Relaxed structures: MgZnGe2O6

Biaxial strain was applied to MgZnGe2O6 in the (0001) plane. Positive strain is tensile. The atoms and the rest of the lattice relaxed, so that the only stress is the imposed one.

MgZnGe2O6 (R3), +1.5% biaxial strain in the (0001) plane, relaxed in PBEsol (VASP):
{"group": "R3", "cell": {"a": 5.044, "c": 13.697}, "sites": [["Ge", "3a", 0, 0, 0.1535], ["Ge", "3a", 0, 0, 0.8446], ["Mg", "3a", 0, 0, 0.3602], ["O", "9b", 0.0171, 0.3738, 0.4247], ["O", "9b", 0.0475, 0.6968, 0.9126], ["Zn", "3a", 0, 0, 0.6297]]}

MgZnGe2O6 (R3), +3% biaxial strain in the (0001) plane, relaxed in PBEsol (VASP):
{"group": "R3", "cell": {"a": 5.119, "c": 13.572}, "sites": [["Ge", "3a", 0, 0, 0.1531], ["Ge", "3a", 0, 0, 0.8449], ["Mg", "3a", 0, 0, 0.3615], ["O", "9b", 0.0172, 0.3749, 0.4247], ["O", "9b", 0.0474, 0.6963, 0.9128], ["Zn", "3a", 0, 0, 0.6278]]}

MgZnGe2O6 (R3), +4.5% biaxial strain in the (0001) plane, relaxed in PBEsol (VASP):
{"group": "R3", "cell": {"a": 5.193, "c": 13.45}, "sites": [["Ge", "3a", 0, 0, 0.1528], ["Ge", "3a", 0, 0, 0.8451], ["Mg", "3a", 0, 0, 0.3627], ["O", "9b", 0.0172, 0.3759, 0.4248], ["O", "9b", 0.047, 0.6954, 0.913], ["Zn", "3a", 0, 0, 0.6261]]}

MgZnGe2O6 (R3), +4.5% biaxial strain in the (0001) plane, other dimensions held, relaxed in PBEsol (VASP):
{"group": "R3", "cell": {"a": 5.193, "c": 13.832}, "sites": [["Ge", "3a", 0, 0, 0.1543], ["Ge", "3a", 0, 0, 0.8435], ["Mg", "3a", 0, 0, 0.3623], ["O", "9b", 0.016, 0.3754, 0.4264], ["O", "9b", 0.0471, 0.6961, 0.9122], ["Zn", "3a", 0, 0, 0.6239]]}
